Computed properties of TaNbMo2 (Cmm2)

The starting structure is that of Nb (Im-3m), with 1/2 of the Nb replaced by Mo and 1/4 of the Nb replaced by Ta in one ordered arrangement.

Structure relaxed by PBEsol in a DFT program. Relaxed separately: the machine-learned potential PET-OMAD-S.

Computing times, on virtual CPUs of a shared Intel Xeon (Granite Rapids) server
Method | k-points | One run
PBEsol | 14×14×4 | 75 s on 1 CPU
r2SCAN | 14×14×4 | 1.9 min on 2 CPUs
PET-OMAD-S | n/a | under 1 s on 1 CPU
One run is the wall time to compute the 4-atom cell from scratch, at fixed geometry with those k-points, plus any analysis of its bands, orbitals and charges, which differs between methods.

The plasma energy is the unscreened one, from the bands' slopes on the Fermi surface, which was sampled on a fine grid of its own, and not on the k-mesh. It is not the plasmon's energy, which is shifted by transitions between bands. Among metals that have been measured, Drude fits to optical data mostly come within 10% of such values for simple and noble metals. They are up to about 40% lower for transition metals and their compounds, and lower still for strongly correlated ones. The mean over directions is a root mean square. Spin-orbit coupling can matter with Ta: in tests on metals with 5d elements, it lowered the plasma energy by 5% typically and 17% at most. The resistivity is only the part that phonons cause in a perfect, ordered crystal, by the Boltzmann equation with harmonic phonons and no thermal expansion. In tests, half of 39 compounds measured 1.2 to 2 times PBEsol's, in part from their defects. A third measured more, carbides often several times as much, and a few somewhat less. Spin-orbit coupling is left out, and can matter with Ta: in tests with Ta, W, Re, Ir and Pt, leaving it out put the resistivity 4 to 36% low. The mean over directions is the inverse of the mean conductivity, and is near a polycrystal's value.

Formation energy (eV/atom): PBEsol gives −0.071, PET-OMAD-S gives −0.040
Volume per atom (Å³): PBEsol gives 16.36, PET-OMAD-S gives 16.39
Resistivity from phonons at 300 K (mean over directions), in μΩ cm: PBEsol gives 6.72
Drude plasma energy (mean over directions), in eV: PBEsol gives 7.35

It has no band gap in PBEsol, and the states at the Fermi level are mainly Mo d, Nb d and Ta d.

At 0 K, PBEsol finds no imaginary vibration in a supercell of 72 atoms.

The crystal is orthorhombic (Cmm2). Its primitive cell in extended XYZ format, in Å:
4
Lattice="1.5932 -2.2884 0 1.5932 2.2884 0 0 0 8.9723" pbc="T T T"
Nb 0 0 8.907
Mo 0 0 4.543
Mo 1.593 0 6.67
Ta 1.593 0 2.311